Relaxed structures: Ge5SiN8

In Ge5SiN8, one Ge atom in 10 (4-fold site) was replaced by Al or Ga. All runs used one cell of 28 atoms, in which the atoms and the lattice relaxed.

Al substituting for Ge (4-fold site) in Ge5SiN8 (F-43m), 1 in 10, spin-polarized, relaxed in PBEsol (VASP):
{"group": "P-4m2", "cell": {"a": 5.763, "c": 8.175}, "sites": [["Al", "1d", 0, 0, 0.5], ["Ge", "1b", 0.5, 0.5, 0], ["Ge", "4j", 0, 0.2506, 0.1264], ["Ge", "4k", 0.2465, 0.5, 0.3742], ["N", "4j", 0, 0.2436, 0.8791], ["N", "4j", 0, 0.2664, 0.3652], ["N", "4k", 0.2354, 0.5, 0.1318], ["N", "4k", 0.2569, 0.5, 0.6216], ["Si", "2g", 0, 0.5, 0.7501]]}

Ga substituting for Ge (4-fold site) in Ge5SiN8 (F-43m), 1 in 10, spin-polarized, relaxed in PBEsol (VASP):
{"group": "P-4m2", "cell": {"a": 5.774, "c": 8.184}, "sites": [["Ga", "1d", 0, 0, 0.5], ["Ge", "1b", 0.5, 0.5, 0], ["Ge", "4j", 0, 0.2513, 0.1252], ["Ge", "4k", 0.2482, 0.5, 0.3734], ["N", "4j", 0, 0.2433, 0.8786], ["N", "4j", 0, 0.2702, 0.363], ["N", "4k", 0.2356, 0.5, 0.1311], ["N", "4k", 0.2568, 0.5, 0.6213], ["Si", "2g", 0, 0.5, 0.7497]]}
